Relaxed structures: Sr2LaRuO6

In Sr2LaRuO6, every Sr atom was replaced by Ca or Ba. Each began in the structure of Sr2LaRuO6, and the atoms and the lattice relaxed within its symmetry.

Sr2LaRuO6 (R-3), spin-polarized, relaxed in r2SCAN (VASP):
{"group": "R-3", "cell": {"a": 6.03, "c": 14.101}, "sites": [["La", "3a", 0, 0, 0], ["O", "18f", 0.0417, 0.6046, 0.247], ["Ru", "3b", 0, 0, 0.5], ["Sr", "6c", 0, 0, 0.2623]]}

Ca2LaRuO6 (R-3), spin-polarized, relaxed in PBE (Quantum ESPRESSO):
{"group": "R-3", "cell": {"a": 5.947, "c": 14.034}, "sites": [["Ca", "6c", 0, 0, 0.2801], ["La", "3a", 0, 0, 0], ["O", "18f", 0.0277, 0.746, 0.5835], ["Ru", "3b", 0, 0, 0.5]]}

Ca2LaRuO6 (R-3), held on the lattice of Sr2LaRuO6, spin-polarized, relaxed in r2SCAN (VASP):
{"group": "R-3", "cell": {"a": 6.03, "c": 14.101}, "sites": [["Ca", "6c", 0, 0, 0.2813], ["La", "3a", 0, 0, 0], ["O", "18f", 0.0311, 0.7516, 0.5837], ["Ru", "3b", 0, 0, 0.5]]}

Ca2LaRuO6 (R-3), held on the lattice of Sr2LaRuO6, spin-polarized, relaxed in PBE (Quantum ESPRESSO):
{"group": "R-3", "cell": {"a": 6.066, "c": 14.208}, "sites": [["Ca", "6c", 0, 0, 0.2836], ["La", "3a", 0, 0, 0], ["O", "18f", 0.0305, 0.7509, 0.584], ["Ru", "3b", 0, 0, 0.5]]}
